Relaxed structures: ZnP2

In ZnP2, one P atom in 16 (site 3 of 4) was replaced by Cl or Ni. All runs used one cell of 24 atoms, in which the atoms and the lattice relaxed.

Cl substituting for P (site 3 of 4) in ZnP2 (P21/c), 1 in 16, relaxed in r2SCAN (our DFT code):
24
Lattice="0.1302 7.3549 -0.1663 -1.5122 -0.1963 7.4791 8.5798 0.1574 0.0686" pbc="T T T"
Cl 2.724 2.68 0.249
P 6.46 0.261 0.347
P 6.389 3.693 0.548
Zn 7.905 5.562 0.481
P 7.736 2.005 0.783
P 3.038 6.802 1.431
Zn 3.146 4.472 1.836
Zn 4.82 0.79 2.086
P 5.035 3.234 2.258
P 0.089 5.606 2.615
Zn 0.107 1.859 2.837
P 1.504 7.25 2.956
P 1.312 3.878 3.18
P 5.694 0.293 4.321
P 5.725 3.701 4.291
Zn 7.087 5.692 4.428
P 7.089 1.987 4.6
Zn 2.383 6.698 5.134
P 1.838 4.368 5.226
P 4.133 0.619 5.833
Zn 3.8 3.035 5.876
P -0.172 5.05 6.249
Zn -0.666 1.531 6.677
P 0.709 6.921 6.856

Cl substituting for P (site 3 of 4) in ZnP2 (P21/c), 1 in 16, relaxed in PBEsol (our DFT code):
24
Lattice="0.1244 7.2945 -0.1645 -1.5021 -0.1929 7.4273 8.5251 0.1503 0.0686" pbc="T T T"
Cl 2.728 2.642 0.242
P 6.421 0.239 0.352
P 6.343 3.668 0.533
Zn 7.872 5.505 0.46
P 7.691 1.985 0.777
P 3.014 6.752 1.425
Zn 3.119 4.44 1.812
Zn 4.797 0.773 2.074
P 4.991 3.192 2.237
P 0.071 5.556 2.597
Zn 0.104 1.845 2.813
P 1.484 7.196 2.954
P 1.305 3.836 3.156
P 5.66 0.285 4.287
P 5.67 3.678 4.271
Zn 7.036 5.639 4.41
P 7.047 1.98 4.565
Zn 2.361 6.642 5.104
P 1.828 4.325 5.205
P 4.1 0.619 5.798
Zn 3.777 3.013 5.829
P -0.182 4.987 6.22
Zn -0.659 1.544 6.624
P 0.693 6.875 6.804

Cl substituting for P (site 3 of 4) in ZnP2 (P21/c), 1 in 16, relaxed in revPBE0 (our DFT code):
24
Lattice="0.1371 7.4383 -0.1668 -1.5346 -0.1985 7.5463 8.6814 0.1653 0.0643" pbc="T T T"
Cl 2.755 2.698 0.25
P 6.535 0.292 0.333
Zn 7.975 5.639 0.515
P 6.466 3.724 0.565
P 7.809 2.03 0.784
P 3.063 6.872 1.429
Zn 3.175 4.51 1.847
Zn 4.864 0.807 2.091
P 5.109 3.276 2.271
P 0.117 5.678 2.651
Zn 0.102 1.877 2.867
P 1.534 7.322 2.956
P 1.319 3.941 3.22
P 5.804 3.73 4.309
P 5.758 0.312 4.365
Zn 7.185 5.763 4.473
P 7.148 2.007 4.633
Zn 2.422 6.788 5.174
P 1.844 4.442 5.27
P 4.202 0.636 5.881
Zn 3.84 3.076 5.927
P -0.122 5.103 6.301
Zn -0.685 1.544 6.744
P 0.722 6.992 6.923

Cl substituting for P (site 3 of 4) in ZnP2 (P21/c), 1 in 16, relaxed in LDA (SIESTA):
24
Lattice="0.1192 7.2249 -0.1619 -1.4718 -0.1896 7.357 8.4559 0.1445 0.0887" pbc="T T T"
Cl 2.793 2.567 0.224
P 6.372 0.234 0.373
P 6.275 3.657 0.536
Zn 7.798 5.461 0.482
P 7.64 1.987 0.771
P 3.007 6.702 1.412
Zn 3.092 4.412 1.774
Zn 4.766 0.786 2.068
P 4.936 3.171 2.248
P 0.059 5.515 2.583
Zn 0.101 1.829 2.767
P 1.482 7.145 2.949
P 1.299 3.788 3.101
P 5.622 0.266 4.255
P 5.611 3.663 4.279
Zn 6.997 5.58 4.43
P 7.002 1.97 4.534
Zn 2.339 6.553 5.071
P 1.838 4.249 5.151
P 4.056 0.606 5.757
Zn 3.746 2.965 5.798
P -0.177 4.877 6.201
Zn -0.614 1.565 6.545
P 0.671 6.8 6.739

Ni substituting for P (site 3 of 4) in ZnP2 (P21/c), 1 in 16, relaxed in r2SCAN (our DFT code):
24
Lattice="-0.0418 7.229 0.0509 -1.6856 0.0601 7.3693 8.8413 -0.0504 -0.0825" pbc="T T T"
P 6.633 0.117 0.385
P 6.538 3.481 0.441
P 7.948 1.836 0.73
Zn 7.844 5.396 0.78
Zn 2.99 4.323 1.638
P 2.9 6.724 1.658
Zn 4.91 0.676 2.007
P 4.996 3.07 1.987
Zn 0.042 1.783 2.926
P -0.031 5.464 2.974
P 1.295 3.748 3.215
P 1.376 7.123 3.219
P 5.813 3.485 4.023
P 5.78 0.102 4.188
P 7.156 1.799 4.403
Zn 7.102 5.418 4.512
P 2.164 4.075 5.188
Zn 2.213 6.479 5.386
Zn 4.097 2.909 5.605
P 4.212 0.52 5.706
Zn -0.808 1.921 6.658
Ni 0.63 3.908 6.673
P -0.875 5.367 6.764
P 0.442 7.139 6.989

Ni substituting for P (site 3 of 4) in ZnP2 (P21/c), 1 in 16, relaxed in PBEsol (our DFT code):
24
Lattice="-0.1002 7.1925 0.076 -1.6755 0.1002 7.2162 8.87 -0.1219 -0.0618" pbc="T T T"
P 6.63 0.073 0.436
P 6.532 3.397 0.443
P 7.972 1.771 0.718
Zn 7.738 5.333 0.847
Zn 2.949 4.234 1.505
P 2.869 6.637 1.668
Zn 4.903 0.644 1.999
P 4.966 3.008 1.956
Zn 0.055 1.743 2.879
P -0.047 5.39 2.956
P 1.312 3.684 3.124
P 1.33 7.059 3.209
P 5.84 3.416 3.959
P 5.82 0.047 4.13
P 7.188 1.744 4.356
Zn 7.083 5.34 4.465
P 2.221 3.975 5.098
Zn 2.142 6.362 5.362
Zn 4.139 2.83 5.487
P 4.206 0.464 5.602
Ni 0.58 4.135 6.396
Zn -0.681 2.11 6.564
P -0.984 5.461 6.719
P 0.369 7.195 6.885

Ni substituting for P (site 3 of 4) in ZnP2 (P21/c), 1 in 16, relaxed in LDA (SIESTA):
24
Lattice="-0.1165 7.1338 0.088 -1.663 0.1165 7.1118 8.8097 -0.1419 -0.0594" pbc="T T T"
P 6.48 3.353 0.433
P 6.569 0.049 0.461
P 7.929 1.733 0.708
Zn 7.647 5.275 0.869
Zn 2.878 4.172 1.357
P 2.866 6.559 1.668
P 4.887 2.981 1.917
Zn 4.873 0.645 1.995
Zn 0.055 1.716 2.851
P -0.05 5.326 2.938
P 1.328 3.624 3.039
P 1.32 6.996 3.194
P 5.783 3.389 3.915
P 5.798 0.023 4.081
P 7.152 1.731 4.329
Zn 7.035 5.274 4.428
P 2.195 3.887 5.041
Zn 2.085 6.262 5.331
Zn 4.109 2.767 5.412
P 4.154 0.424 5.523
Ni 0.521 4.202 6.213
Zn -0.617 2.2 6.509
P 0.488 0.084 6.714
P -1.007 5.496 6.672
